Trigonal ErTaO2S2 from first principles

The starting structure is that of CeO2 (Fm-3m), with Ce replaced by equal parts of Er and Ta and half of the O replaced by S in one ordered arrangement.

How was it computed?
VASP relaxed the cell in PBEsol, with PBE PAW potentials (O, S, Er, Ta_pv), a 520 eV cutoff, Gaussian smearing of 0.1 eV. A copy was also relaxed with the machine-learned potential SevenNet-0.

Computing times, on virtual CPUs of a shared server
Method | k-points | One run
PBEsol (VASP) | 10×10×10 | 9.1 min on 16 CPUs
SevenNet-0 | n/a | under 1 s on 1 CPU
One run is the wall time to compute the 6-atom cell from scratch, at fixed geometry with those k-points, plus any analysis of its bands, orbitals and charges, which differs between methods.

A machine-learned potential finds that this structure, once disturbed, distorts and gains at least 339 meV per atom. The density of states is a broadened average over interpolated bands, and can be 20% or more from the value at the Fermi level itself. The formation energy's elemental references include the S8 molecule. PBEsol: Without U the 4f levels lie too near the Fermi level. The spins were started parallel, and another order may lie lower.

Where are the atoms?
The crystal is trigonal (R-3m). Its primitive cell in fractional coordinates:
a, b, c = 4.41, 4.41, 5.926 Å; α, β, γ = 111.84°, 111.84°, 60°
O 0.1211 0.1211 0.3633
O 0.8789 0.8789 0.6367
S 0.3277 0.3277 0.9831
S 0.6723 0.6723 0.0169
Er 0.5 0.5 0.5
Ta 0 0 0

What does the calculation predict?
Formation energy (eV/atom): PBEsol gives −2.031, SevenNet-0 gives −1.927
Spin moment per atom (μB): PBEsol gives 0.45
Volume per atom (Å³): PBEsol gives 15.02, SevenNet-0 gives 15.88
Density of states at E_F (states/eV per atom): PBEsol gives 0.85

It has no band gap in PBEsol, and the states at the Fermi level are mainly Er f. With 13×13×13 k-points in place of 10×10×10, PBEsol gives a density of states at E_F of 0.72 states/eV per atom.

What is known of its stability?
At 0 K, SevenNet-0 finds it unstable against strain.